Relaxed structures: SnPt3Se8

Shear strain was applied to SnPt3Se8 between [010] and [100]. The strain is the decrease of the right angle between them, in hundredths of a radian. Indices refer to the conventional cell of the ordered crystal (C2/m). On the hexagonal axes of the simpler crystal in which Sn and Pt aren't told apart, [010] is of the type <11-20> and [100] is of the type <0001>. Only the atoms relaxed in the strained cells.

SnPt3Se8 (C2/m), relaxed in r2SCAN+D3(BJ) (VASP):
{"group": "C2/m", "cell": {"a": 11.228, "b": 7.492, "c": 6.474, "beta": 90.23}, "sites": [["Pt", "2c", 0, 0, 0.5], ["Pt", "4g", 0, 0.2479, 0], ["Se", "4i", 0.1167, 0, 0.833], ["Se", "4i", 0.1232, 0.5, 0.8579], ["Se", "8j", 0.1241, 0.2344, 0.3241], ["Sn", "2d", 0, 0.5, 0.5]]}

SnPt3Se8 (C2/m), relaxed in rev-vdW-DF2 (VASP) (doubtful: it relaxed to a cell whose proportions differ from the given one's by over 8%):
{"group": "C2/m", "cell": {"a": 10.473, "b": 7.624, "c": 6.598, "beta": 90.01}, "sites": [["Pt", "2c", 0, 0, 0.5], ["Pt", "4g", 0, 0.247, 0], ["Se", "4i", 0.125, 0, 0.8314], ["Se", "4i", 0.1313, 0.5, 0.86], ["Se", "8j", 0.1325, 0.2333, 0.3227], ["Sn", "2d", 0, 0.5, 0.5]]}

SnPt3Se8 (C2/m), +1.12% shear strain between [010] and [100], relaxed in r2SCAN+D3(BJ) (VASP):
{"group": "P-1", "cell": {"a": 6.474, "b": 6.713, "c": 6.783, "alpha": 67.44, "beta": 89.81, "gamma": 89.81}, "sites": [["Pt", "1d", 0.5, 0, 0], ["Pt", "2i", 0.0001, 0.248, 0.7521], ["Se", "2i", 0.1421, 0.6253, 0.6212], ["Se", "2i", 0.1669, 0.1186, 0.1149], ["Se", "2i", 0.3239, 0.6395, 0.112], ["Se", "2i", 0.3243, 0.1086, 0.6435], ["Sn", "1h", 0.5, 0.5, 0.5]]}

SnPt3Se8 (C2/m), +1.12% shear strain between [010] and [100], relaxed in rev-vdW-DF2 (VASP) (doubtful: it relaxed to a cell whose proportions differ from the given one's by over 8%):
{"group": "P-1", "cell": {"a": 6.443, "b": 6.512, "c": 6.598, "alpha": 89.99, "beta": 89.99, "gamma": 72.11}, "sites": [["Pt", "1b", 0, 0, 0.5], ["Pt", "2i", 0.247, 0.7531, 0.0001], ["Se", "2i", 0.0994, 0.6361, 0.3229], ["Se", "2i", 0.1268, 0.1233, 0.1686], ["Se", "2i", 0.3669, 0.3705, 0.8601], ["Se", "2i", 0.3676, 0.8978, 0.6776], ["Sn", "1h", 0.5, 0.5, 0.5]]}

SnPt3Se8 (C2/m), +2.25% shear strain between [010] and [100], relaxed in r2SCAN+D3(BJ) (VASP):
{"group": "P-1", "cell": {"a": 6.474, "b": 6.678, "c": 6.819, "alpha": 67.43, "beta": 89.81, "gamma": 89.81}, "sites": [["Pt", "1d", 0.5, 0, 0], ["Pt", "2i", 0.0001, 0.248, 0.7521], ["Se", "2i", 0.1421, 0.6273, 0.6191], ["Se", "2i", 0.1669, 0.1204, 0.113], ["Se", "2i", 0.3237, 0.6375, 0.1137], ["Se", "2i", 0.3244, 0.1069, 0.6455], ["Sn", "1h", 0.5, 0.5, 0.5]]}

SnPt3Se8 (C2/m), +2.25% shear strain between [010] and [100], relaxed in rev-vdW-DF2 (VASP) (doubtful: it relaxed to a cell whose proportions differ from the given one's by over 8%):
{"group": "P-1", "cell": {"a": 6.408, "b": 6.547, "c": 6.598, "alpha": 89.99, "beta": 89.99, "gamma": 72.1}, "sites": [["Pt", "1b", 0, 0, 0.5], ["Pt", "2i", 0.247, 0.7531, 0.0002], ["Se", "2i", 0.098, 0.638, 0.3232], ["Se", "2i", 0.1285, 0.1215, 0.1686], ["Se", "2i", 0.365, 0.3723, 0.8601], ["Se", "2i", 0.3695, 0.8964, 0.6778], ["Sn", "1h", 0.5, 0.5, 0.5]]}

SnPt3Se8 (C2/m), +3.38% shear strain between [010] and [100], relaxed in r2SCAN+D3(BJ) (VASP):
{"group": "P-1", "cell": {"a": 6.474, "b": 6.643, "c": 6.854, "alpha": 67.43, "beta": 89.81, "gamma": 89.81}, "sites": [["Pt", "1d", 0.5, 0, 0], ["Pt", "2i", 0.0001, 0.2481, 0.7522], ["Se", "2i", 0.142, 0.6294, 0.6171], ["Se", "2i", 0.1669, 0.1223, 0.1112], ["Se", "2i", 0.3236, 0.6355, 0.1154], ["Se", "2i", 0.3247, 0.1052, 0.6475], ["Sn", "1h", 0.5, 0.5, 0.5]]}

SnPt3Se8 (C2/m), +3.38% shear strain between [010] and [100], relaxed in rev-vdW-DF2 (VASP) (doubtful: it relaxed to a cell whose proportions differ from the given one's by over 8%):
{"group": "P-1", "cell": {"a": 6.373, "b": 6.581, "c": 6.598, "alpha": 89.99, "beta": 89.99, "gamma": 72.1}, "sites": [["Pt", "1b", 0, 0, 0.5], ["Pt", "2i", 0.2471, 0.7532, 0.0003], ["Se", "2i", 0.0966, 0.64, 0.3234], ["Se", "2i", 0.1302, 0.1198, 0.1685], ["Se", "2i", 0.3632, 0.3742, 0.8602], ["Se", "2i", 0.3714, 0.895, 0.6781], ["Sn", "1h", 0.5, 0.5, 0.5]]}
